Relaxed structures from a DFT study of P on Y's site in YOF (R-3m)

They can include metastable forms and reference structures, such as a clean host or a free molecule. Learned potentials proposed many of the starting structures, and made any amorphous part.

A periodic cell (F22O22PY21, charge +1, net moment 1 μB), relaxed in DD-RSH-CAM:
66
Lattice="7.5924 -6.5752 0 -7.5924 -2.1917 6.2998 -1.8981 -7.6711 -6.2998" pbc="T T T"
F -0.066 -8.741 -5.551
Y 3.696 -13.115 -4.733
Y -1.867 -10.03 -4.532
Y 1.894 -9.809 -4.519
O 3.743 -11.056 -4
O 0.105 -10.97 -3.962
O -1.932 -7.753 -3.942
O 1.798 -7.58 -3.889
O 2.027 -14.167 -3.826
O -1.875 -10.09 -2.362
O 5.665 -9.804 -2.357
P -1.918 -7.385 -2.426
O 1.98 -9.843 -2.289
O -3.228 -6.601 -2.274
O -0.604 -6.607 -2.295
O -0.017 -13.166 -2.207
Y 5.729 -7.646 -1.761
Y -3.788 -10.962 -1.737
Y 0.025 -10.925 -1.703
Y 3.86 -10.898 -1.693
Y 2.01 -7.743 -1.655
Y -0.072 -4.291 -1.681
Y -5.718 -7.764 -1.645
F 1.684 -5.592 -1.081
F 2.146 -12.193 -0.92
F -7.537 -8.791 -0.657
F 3.829 -8.79 -0.674
F -0.055 -2.212 -0.678
F -5.707 -12.066 -0.602
F -2.013 -12.115 -0.598
F -4.025 -8.883 -0.585
F 0.281 -8.844 -0.546
F -1.883 -5.051 -0.483
F 0.057 -11.176 0.623
F 3.676 -4.561 0.599
F -1.875 -14.352 0.735
F -5.776 -7.591 0.717
F 5.684 -7.614 0.7
F 2.092 -7.491 0.73
F 0.216 -4.38 0.72
F -3.941 -4.352 0.75
F -3.827 -10.967 0.865
F -1.926 -7.629 0.881
Y -7.521 -8.703 1.628
Y -1.905 -12.065 1.734
Y -3.74 -8.754 1.734
Y -0.026 -8.696 1.728
Y -1.95 -5.518 1.746
Y 3.805 -8.778 1.77
Y -5.722 -5.443 1.799
Y 1.933 -5.479 1.884
O -1.831 -9.875 2.266
O 1.842 -9.805 2.295
O -3.865 -6.577 2.323
O 0.013 -6.537 2.333
O -1.918 -3.312 2.259
O -7.601 -6.637 2.386
O -3.734 -8.794 4.014
O -0.009 -8.722 4.045
O -1.956 -5.487 4.007
O -5.73 -5.409 4.02
O -3.83 -2.234 3.982
Y -3.856 -6.568 4.536
Y -0.051 -6.536 4.56
Y -5.72 -3.269 4.554
F -1.907 -7.618 5.622

A periodic cell (F22O22PY21), relaxed in DD-RSH-CAM:
66
Lattice="7.5924 -6.5752 0 -7.5924 -2.1917 6.2998 -1.8981 -7.6711 -6.2998" pbc="T T T"
F -0.054 -8.728 -5.579
Y 3.769 -13.124 -4.66
Y -1.878 -10.02 -4.5
Y 1.913 -9.807 -4.539
O 0.144 -10.965 -3.996
O 3.75 -10.99 -4.049
O -1.899 -7.785 -3.89
O 1.806 -7.585 -3.888
O 2.025 -14.18 -3.831
O -1.872 -10.355 -2.391
O -3.199 -6.454 -2.397
O -0.576 -6.473 -2.385
O 1.987 -9.843 -2.302
O 5.667 -9.802 -2.344
P -1.897 -7.398 -2.294
O 0.002 -13.172 -2.229
Y 5.714 -7.643 -1.75
Y -3.795 -10.988 -1.727
Y 0.052 -10.958 -1.722
Y 3.87 -10.909 -1.719
Y 1.979 -7.737 -1.67
Y -0.082 -4.312 -1.713
Y -5.723 -7.773 -1.65
F 1.706 -5.58 -0.963
F 2.111 -12.19 -0.888
F -7.562 -8.769 -0.671
F 3.819 -8.751 -0.678
F -0.045 -2.215 -0.69
F -5.724 -12.085 -0.624
F -4.045 -8.868 -0.593
F 0.305 -8.839 -0.557
F -2.004 -12.201 -0.548
F -1.887 -5.058 -0.469
F 0.038 -11.09 0.625
F 3.724 -4.551 0.609
F -5.775 -7.615 0.735
F 5.707 -7.624 0.71
F -3.956 -4.336 0.715
F -1.88 -14.388 0.752
F -3.83 -10.937 0.791
F 2.061 -7.519 0.757
F 0.171 -4.374 0.758
F -1.924 -7.633 0.954
Y -1.91 -12.048 1.732
Y -7.574 -8.715 1.681
Y -3.764 -8.738 1.731
Y -0.03 -8.713 1.722
Y 3.789 -8.771 1.772
Y -1.932 -5.502 1.753
Y -5.725 -5.439 1.777
Y 1.939 -5.472 1.852
O -1.86 -9.877 2.279
O 1.838 -9.82 2.306
O -7.6 -6.568 2.333
O -3.869 -6.555 2.317
O 0.027 -6.543 2.332
O -1.968 -3.306 2.259
O -3.755 -8.775 4.008
O -0.015 -8.735 4.031
O -1.953 -5.503 4.009
O -5.731 -5.434 4.017
O -3.849 -2.235 3.991
Y -3.851 -6.57 4.545
Y -0.033 -6.543 4.555
Y -5.732 -3.284 4.561
F -1.891 -7.645 5.619

A periodic cell (F22O22PY21, charge +1, atomic moments summing to 0.7 μB), relaxed in r2SCAN:
66
Lattice="7.5924 -6.5752 0 -7.5924 -2.1917 6.2998 -1.8981 -7.6711 -6.2998" pbc="T T T"
F -0.074 -8.741 -5.575
Y 3.722 -13.12 -4.718
Y -1.884 -10.001 -4.544
Y 1.886 -9.835 -4.527
O 3.753 -11.056 -3.995
O 0.071 -10.963 -3.97
O 2.03 -14.175 -3.852
O -1.93 -7.74 -3.925
O 1.798 -7.599 -3.909
O 5.666 -9.808 -2.35
P -1.917 -7.447 -2.356
O -1.878 -9.973 -2.331
O -5.722 -9.896 -2.299
O 1.974 -9.859 -2.283
O -0.573 -6.646 -2.251
O 0.002 -13.158 -2.221
O -3.255 -6.636 -2.231
Y 5.715 -7.641 -1.757
Y -3.784 -10.943 -1.712
Y 0.021 -10.916 -1.698
Y 3.861 -10.91 -1.68
Y -5.69 -7.745 -1.654
Y 1.971 -7.735 -1.661
Y -0.069 -4.313 -1.68
F 1.711 -5.576 -0.966
F 2.085 -12.152 -0.838
F -7.552 -8.771 -0.67
F 3.827 -8.775 -0.659
F -0.05 -2.211 -0.672
F -5.726 -12.06 -0.617
F -1.966 -12.094 -0.627
F -3.969 -8.849 -0.604
F 0.229 -8.826 -0.581
F -1.885 -5.092 -0.497
F 3.693 -4.512 0.616
F -1.884 -14.343 0.716
F 0.04 -11.119 0.655
F -5.749 -7.617 0.721
F 5.718 -7.635 0.697
F 2.059 -7.53 0.733
F -3.909 -4.357 0.738
F 0.172 -4.392 0.728
F -3.831 -10.981 0.791
F -1.914 -7.636 0.775
Y -7.54 -8.723 1.635
Y -1.903 -12.06 1.735
Y -3.748 -8.745 1.716
Y -0.027 -8.714 1.706
Y -1.929 -5.519 1.74
Y 3.809 -8.776 1.775
Y -5.71 -5.453 1.776
Y 1.924 -5.482 1.85
O -1.858 -9.873 2.259
O 1.855 -9.817 2.285
O -3.847 -6.574 2.311
O 0.017 -6.548 2.322
O -1.905 -3.307 2.274
O -7.602 -6.653 2.375
O -3.764 -8.791 4.014
O -0.01 -8.736 4.041
O -1.94 -5.477 4.02
O -5.733 -5.433 4.021
Y -3.844 -6.567 4.541
Y -0.033 -6.547 4.558
Y -5.723 -3.276 4.557
F -1.916 -7.63 5.613
